Relaxed structures: W3Ga

In W3Ga, one Ga atom in 8 was replaced by Al, Zn or Pb. All runs used one cell of 32 atoms, in which the atoms and the lattice relaxed.

Al substituting for Ga in W3Ga (Pm-3n), 1 in 8, relaxed in r2SCAN (VASP):
{"group": "Im-3", "cell": {"a": 9.945}, "sites": [["Al", "2a", 0, 0, 0], ["Ga", "6b", 0, 0, 0.5], ["Ga", "8c", 0.25, 0.25, 0.25], ["W", "24g", 0, 0.1248, 0.2498], ["W", "24g", 0, 0.3749, 0.2496]]}

Al substituting for Ga in W3Ga (Pm-3n), 1 in 8, relaxed in PBEsol (VASP):
{"group": "Im-3", "cell": {"a": 9.905}, "sites": [["Al", "2a", 0, 0, 0], ["Ga", "6b", 0, 0, 0.5], ["Ga", "8c", 0.25, 0.25, 0.25], ["W", "24g", 0, 0.1248, 0.2498], ["W", "24g", 0, 0.3749, 0.2496]]}

Zn substituting for Ga in W3Ga (Pm-3n), 1 in 8, relaxed in r2SCAN (VASP):
{"group": "Im-3", "cell": {"a": 9.941}, "sites": [["Ga", "6b", 0, 0, 0.5], ["Ga", "8c", 0.25, 0.25, 0.25], ["W", "24g", 0, 0.1249, 0.2493], ["W", "24g", 0, 0.375, 0.25], ["Zn", "2a", 0, 0, 0]]}

Zn substituting for Ga in W3Ga (Pm-3n), 1 in 8, relaxed in PBEsol (VASP):
{"group": "Im-3", "cell": {"a": 9.899}, "sites": [["Ga", "6b", 0, 0, 0.5], ["Ga", "8c", 0.25, 0.25, 0.25], ["W", "24g", 0, 0.1249, 0.2492], ["W", "24g", 0, 0.3749, 0.25], ["Zn", "2a", 0, 0, 0]]}

Pb substituting for Ga in W3Ga (Pm-3n), 1 in 8, relaxed in r2SCAN (VASP):
{"group": "Im-3", "cell": {"a": 9.998}, "sites": [["Ga", "6b", 0, 0, 0.5], ["Ga", "8c", 0.25, 0.25, 0.25], ["Pb", "2a", 0, 0, 0], ["W", "24g", 0, 0.1264, 0.2576], ["W", "24g", 0, 0.3754, 0.2503]]}

Pb substituting for Ga in W3Ga (Pm-3n), 1 in 8, relaxed in PBEsol (VASP):
{"group": "Im-3", "cell": {"a": 9.955}, "sites": [["Ga", "6b", 0, 0, 0.5], ["Ga", "8c", 0.25, 0.25, 0.25], ["Pb", "2a", 0, 0, 0], ["W", "24g", 0, 0.1263, 0.2575], ["W", "24g", 0, 0.3753, 0.2503]]}
